Hg4Ag3 (I4/mmm)

This crystal was derived from Mg4Ag3 (I4/mmm) by replacing Mg by Hg.

r2SCAN: meta-GGA DFT (VASP), gave the structure
PBEsol: plane-wave DFT (VASP), relaxed for itself
PET-OMAD-S: machine-learned potential, relaxed for itself

Computing times, on virtual CPUs of a shared Intel Xeon server
Method | k-points | One run
r2SCAN (VASP) | 10×10×10 | 4.3 min on 8 CPUs
PBEsol (VASP) | 10×10×10 | 3.8 min on 1 CPU
TPSS (VASP) | 10×10×10 | 23 min on 2 CPUs
OFR2 (VASP) | 10×10×10 | 3.9 min on 4 CPUs
PET-OMAD-S | n/a | under 1 s on 1 CPU
One run is the wall time to compute the 7-atom cell from scratch, at fixed geometry with those k-points, plus any analysis of its bands, orbitals and charges, which differs between methods.

The cell's proportions changed by 26% as it relaxed. The density of states is a broadened average over interpolated bands, and can be 20% or more from the value at the Fermi level itself.

The crystal is tetragonal (I4/mmm). Its primitive cell in extended XYZ format, in Å:
7
Lattice="0 -3.1671 0 -3.1671 0 0 1.5835 -1.5835 -14.302" pbc="T T T"
Hg -1.584 -1.584 -5.962
Hg 0 -3.167 -8.34
Hg -1.584 -1.584 -1.978
Hg 0 -3.167 -12.324
Ag 0 0 0
Ag -1.584 -1.584 -10.335
Ag 0 -3.167 -3.967

Property | Method and value
Formation energy (eV/atom) | r2SCAN gives 0.077, PBEsol gives 0.031, PET-OMAD-S gives 0.016
Volume per atom (Å³) | r2SCAN gives 20.49, PBEsol gives 19.32, PET-OMAD-S gives 19.17
Density of states at E_F (states/eV per atom) | r2SCAN gives 0.32, PBEsol gives 0.31

It has no band gap in r2SCAN.

At 0 K, PET-OMAD-S finds it unstable against strain. In r2SCAN it is unstable against its elements.